Relaxed structures: AgHgAsS3

Biaxial strain was applied to AgHgAsS3 in the (001) plane. Positive strain is tensile. The atoms and the rest of the lattice relaxed, so that the only stress is the imposed one.

AgHgAsS3 (Cc), -1% biaxial strain in the (001) plane, relaxed in PBE (GPAW):
{"group": "Cc", "cell": {"a": 6.717, "b": 11.396, "c": 7.942, "beta": 112.65}, "sites": [["Ag", "4a", 0.0037, 0.0287, 0.7491], ["As", "4a", 0.0247, 0.3599, 0.7918], ["Hg", "4a", 0.0363, 0.3066, 0.2943], ["S", "4a", 0.3913, 0.382, 0.9364], ["S", "4a", 0.4195, 0.0152, 0.918], ["S", "4a", 0.465, 0.2816, 0.478]]}

AgHgAsS3 (Cc), -0.5% biaxial strain in the (001) plane, relaxed in PBE (GPAW):
{"group": "Cc", "cell": {"a": 6.75, "b": 11.453, "c": 7.921, "beta": 112.91}, "sites": [["Ag", "4a", 0.0046, 0.0288, 0.7517], ["As", "4a", 0.0244, 0.3606, 0.7906], ["Hg", "4a", 0.0365, 0.3062, 0.2952], ["S", "4a", 0.3906, 0.3819, 0.9366], ["S", "4a", 0.4202, 0.0154, 0.9171], ["S", "4a", 0.4642, 0.2806, 0.4765]]}

AgHgAsS3 (Cc), +0.5% biaxial strain in the (001) plane, relaxed in PBE (GPAW):
{"group": "Cc", "cell": {"a": 6.818, "b": 11.569, "c": 7.88, "beta": 113.42}, "sites": [["Ag", "4a", 0.4937, 0.4714, 0.7436], ["As", "4a", 0.476, 0.1382, 0.7116], ["Hg", "4a", 0.463, 0.1942, 0.2034], ["S", "4a", 0.0374, 0.2212, 0.0262], ["S", "4a", 0.0786, 0.4842, 0.5847], ["S", "4a", 0.1107, 0.1185, 0.5629]]}

AgHgAsS3 (Cc), +1% biaxial strain in the (001) plane, relaxed in PBE (GPAW):
{"group": "Cc", "cell": {"a": 6.852, "b": 11.626, "c": 7.862, "beta": 113.68}, "sites": [["Ag", "4a", 0.493, 0.4719, 0.7416], ["As", "4a", 0.4761, 0.1377, 0.7125], ["Hg", "4a", 0.4628, 0.1941, 0.2029], ["S", "4a", 0.0381, 0.222, 0.0273], ["S", "4a", 0.0782, 0.4841, 0.5856], ["S", "4a", 0.1113, 0.1187, 0.5626]]}

AgHgAsS3 (Cc), +1% biaxial strain in the (001) plane, other dimensions held, relaxed in PBE (GPAW):
{"group": "Cc", "cell": {"a": 6.852, "b": 11.626, "c": 7.912, "beta": 113.38}, "sites": [["Ag", "4a", 0.0073, 0.03, 0.7586], ["As", "4a", 0.0247, 0.3638, 0.7888], ["Hg", "4a", 0.0378, 0.3034, 0.2976], ["S", "4a", 0.3887, 0.3829, 0.9373], ["S", "4a", 0.4211, 0.0177, 0.9133], ["S", "4a", 0.461, 0.2766, 0.472]]}
